Crystal record: La4P3S (Pm-3m)

This crystal was built from LaS (Fm-3m) by replacing 75% of the S by P in an ordered pattern.

How was it computed?
PBEsol: plane-wave DFT (VASP), gave the structure
PET-OMAD-S: machine-learned potential, relaxed for itself

Computing times, on virtual CPUs of a shared server
Method | k-points | One run
PBEsol (VASP) | 7×7×7 | 3.1 min on 1 CPU
PET-OMAD-S | n/a | under 1 s on 1 CPU
One run is the wall time to compute the 8-atom cell from scratch, at fixed geometry with those k-points, plus any analysis of its bands, orbitals and charges, which differs between methods.

The formation energy's elemental references include orthorhombic P and the S8 molecule. The thermal expansion is from quasi-harmonic theory to first order, for the perfect crystal. Against 85 measured crystals, PBEsol's mean coefficient was typically 8% off in insulators and 12% in metals, mostly too low, and one time in ten a quarter off or more. The phonons were computed in supercells, with k-meshes of their own and a smearing of 0.3 eV. The learned potential's expansion is only a rough guide: typically 10% off PBEsol's, and at times a third or more. A metal's electrons add a small part, which the learned potential leaves out. The heat capacity is that of harmonic phonons and any free electrons at the static lattice, with the work of expansion. Against 97 measured crystals, PBEsol's heat capacity was typically 1.5% off, and one time in ten 5% or more.

Where are the atoms?
The crystal is cubic (Pm-3m). Its primitive cell in fractional coordinates:
a, b, c = 5.933, 5.933, 5.933 Å; α, β, γ = 90°, 90°, 90°
P 0.5 0.5 0.5
P 0.5 0 0
P 0 0.5 0
S 0 0 0.5
La 0 0 0
La 0 0.5 0.5
La 0.5 0 0.5
La 0.5 0.5 0

What does the calculation predict?
Property | PBEsol | PET-OMAD-S
Formation energy (eV/atom) | −1.779 | −1.626
Volume per atom (Å³) | 26.11 | 26.39
Mean linear thermal expansion coefficient at 300 K (10⁻⁶/K) | 8.84 | 12.45
Heat capacity at constant pressure at 300 K (J/(K·mol of atoms)) | 23.9 | 24.3

It has no band gap in PBEsol, and the states at the Fermi level are mainly La d.

What is known of its stability?
At 0 K, PBEsol finds no imaginary vibration at the zone centre.